Relaxed structures: YSc4InN6

In YSc4InN6, every In atom was replaced by Al or Ga. Each began in the structure of YSc4InN6, and the atoms and the lattice relaxed within its symmetry.

YSc4GaN6 (P4mm), held on the lattice of YSc4InN6, relaxed in PBEsol (VASP):
{"group": "P4mm", "cell": {"a": 3.234, "c": 13.78}, "sites": [["Ga", "1b", 0.5, 0.5, 0.853], ["N", "1a", 0, 0, 0.1635], ["N", "1a", 0, 0, 0.4882], ["N", "1a", 0, 0, 0.8435], ["N", "1b", 0.5, 0.5, 0.0002], ["N", "1b", 0.5, 0.5, 0.3262], ["N", "1b", 0.5, 0.5, 0.6537], ["Sc", "1a", 0, 0, 0.0049], ["Sc", "1a", 0, 0, 0.3318], ["Sc", "1b", 0.5, 0.5, 0.1692], ["Sc", "1b", 0.5, 0.5, 0.494], ["Y", "1a", 0, 0, 0.6718]]}
